Computed properties of W2Al2BC (Amm2)

The starting structure is that of MoAlB (Cmcm), with Mo replaced by W and half of the B replaced by C in one ordered arrangement.

How was it computed?
VASP relaxed the cell in PBEsol, with PBE PAW potentials (B, C, Al, W_sv), a 520 eV cutoff, Gaussian smearing of 0.1 eV. A copy was also relaxed with the machine-learned potential PET-MAD-S 1.6.

Computing times, on virtual CPUs of a shared server
Method | k-points | One run
PBEsol (VASP) | 12×11×11 | 2.6 min on 2 CPUs
LAK (VASP) | 12×11×11 | 3.2 min on 6 CPUs
PET-MAD-S 1.6 | n/a | under 1 s on 1 CPU
One run is the wall time to compute the 6-atom cell from scratch, at fixed geometry with those k-points, plus any analysis of its bands, orbitals and charges, which differs between methods.

A machine-learned potential finds that this structure, once disturbed, distorts and gains at least 118 meV per atom. The density of states is a broadened average over interpolated bands, and can be 20% or more from the value at the Fermi level itself. The formation energy's elemental references include diamond-cubic C.

Where are the atoms?
{"space_group": "Amm2 (No. 38)", "abc_angstrom": [2.955, 3.342, 13.79], "angles": [90, 90, 90], "sites": [["B", "2a", 0, 0, 0.4674], ["C", "2b", 0.5, 0, 0.5361], ["Al", "2b", 0.5, 0, 0.6993], ["Al", "2a", 0, 0, 0.3003], ["W", "2a", 0, 0, 0.087], ["W", "2b", 0.5, 0, 0.91]]}

What is known of its stability?
At 0 K, PET-MAD-S 1.6 finds it unstable against strain. In PBEsol it is unstable against its elements.

What does the calculation predict?
Property | Method and value
Formation energy (eV/atom) | PBEsol gives 0.151, PET-MAD-S 1.6 gives 0.151
Volume per atom (Å³) | PBEsol gives 11.35, PET-MAD-S 1.6 gives 11.35
Density of states at E_F (states/eV per atom) | PBEsol gives 0.33

It has no band gap in PBEsol, and the states at the Fermi level are mainly W d.